Computed properties of PdCoSn (P4/nmm)

This crystal was derived from PdNiSn (P4/nmm) by replacing Ni by Co.

Method
The geometry is from PBEsol (VASP, 500 eV cutoff) under symmetry constraints. Values from the machine-learned potential MACE-MPA-0 and r2SCAN (GPAW) follow a separate relaxation.

Computing times, on virtual CPUs of a shared AMD EPYC server
Method | k-points | One run
PBEsol (VASP) | 9×9×6 | not given
r2SCAN (GPAW) | 9×9×6 | 7.4 min on 8 CPUs
MACE-MPA-0 | n/a | under 1 s on 1 CPU
One run is the wall time to compute the 6-atom cell from scratch, at fixed geometry with those k-points, plus any analysis of its bands, orbitals and charges, which differs between methods.

A machine-learned potential finds that this structure, once disturbed, distorts and gains at least 31 meV per atom. The density of states is a broadened average over interpolated bands, and can be 20% or more from the value at the Fermi level itself. Bulk PdCoSn was computed with parallel spins. At its relaxed geometry under PBEsol, one antiparallel start ends about 35 meV per magnetic atom higher, and no other order was tried. A review of the runs doubts the density of states and spin moment per atom from r2SCAN (GPAW), as this method may have relaxed the cell to another structure than the given one.

Structure
{"space_group": "P4/nmm (No. 129, origin choice 1)", "abc_angstrom": [3.844, 3.844, 6.363], "angles": [90, 90, 90], "sites": [["Co", "2a", 0, 0, 0], ["Pd", "2c", 0.5, 0, 0.3092], ["Sn", "2c", 0, 0.5, 0.2706]]}

Properties
Method | Formation energy (eV/atom) | Spin moment per atom (μB) | Volume per atom (Å³) | Density of states at E_F (states/eV per atom)
PBEsol | −0.148 | 0.29 | 15.67 | 1.19
MACE-MPA-0 | −0.147 | n/a | 16.28 | n/a
r2SCAN | n/a | 0.65 | n/a | 0.61

It has no band gap in PBEsol, and the states at the Fermi level are mainly Co d.

Stability
At 0 K, MACE-MPA-0 finds it unstable against strain.